Computed properties of Mg5Au (P4/mmm)

Mg5Au was built from Mg5Ni (P4/mmm) by replacing Ni by Au.

The geometry is from r2SCAN (our DFT code, 500 eV cutoff) under symmetry constraints. Values from PBEsol (our DFT code) follow a separate relaxation.

Computing times, on virtual CPUs of a shared AMD EPYC server
Method | k-points | One run
r2SCAN (our DFT code) | 12×12×3 | 34 s on 1 CPU
PBEsol (our DFT code) | 12×12×3 | 22 s on 1 CPU
SCAN (VASP) | 12×12×3 | not given
MS-B86bl (VASP) | 12×12×3 | not given
HSE06 (our DFT code) | 10×10×3 | 34 s on 4 CPUs
One run is the wall time to compute the 6-atom cell from scratch, at fixed geometry with those k-points, plus any analysis of its bands, orbitals and charges, which differs between methods.

The plasma energy is the unscreened one, from the bands' slopes on the Fermi surface, which was sampled on a fine grid of its own, and not on the k-mesh. It is not the plasmon's energy, which is shifted by transitions between bands. Among metals that have been measured, Drude fits to optical data mostly come within 10% of such values for simple and noble metals. They are up to about 40% lower for transition metals and their compounds, and lower still for strongly correlated ones. The mean over directions is a root mean square. Spin-orbit coupling can matter with Au: in tests on metals with 5d elements, it lowered the plasma energy by 5% typically and 17% at most. The resistivity is only the part that phonons cause in a perfect, ordered crystal, by the Boltzmann equation with harmonic phonons and no thermal expansion. In tests, half of 74 compounds measured 1.1 to 2 times r2SCAN's value, or 1.2 to 2.1 times PBEsol's, in part from their defects. A quarter measured more, carbides often several times as much, and a few about a third less than was computed. Spin-orbit coupling is left out, and can matter with Au: in tests with Ta, W, Re, Ir and Pt, leaving it out put the resistivity 4 to 36% low. The mean over directions is the inverse of the mean conductivity, and is near a polycrystal's value.

Formation energy (eV/atom): r2SCAN gives −0.200, PBEsol gives −0.197
Volume per atom (Å³): r2SCAN gives 20.95, PBEsol gives 20.93
Resistivity from phonons at 300 K (mean over directions), in μΩ cm: PBEsol gives 6.78
Drude plasma energy (mean over directions), in eV: r2SCAN gives 7.37, PBEsol gives 7.47

It has no band gap in r2SCAN. It has none in HSE06 either. The force field EAM has no result, as it relaxes the crystal to another structure.

At 0 K, r2SCAN finds an imaginary vibration in a supercell of 192 atoms, which may only come from too few k-points, though PBEsol finds no imaginary vibration in a supercell of 192 atoms.

{"space_group": "P4/mmm (No. 123)", "abc_angstrom": [3.299, 3.299, 11.55], "angles": [90, 90, 90], "sites": [["Mg", "1a", 0, 0, 0], ["Mg", "2g", 0, 0, 0.3651], ["Mg", "2h", 0.5, 0.5, 0.1805], ["Au", "1d", 0.5, 0.5, 0.5]]}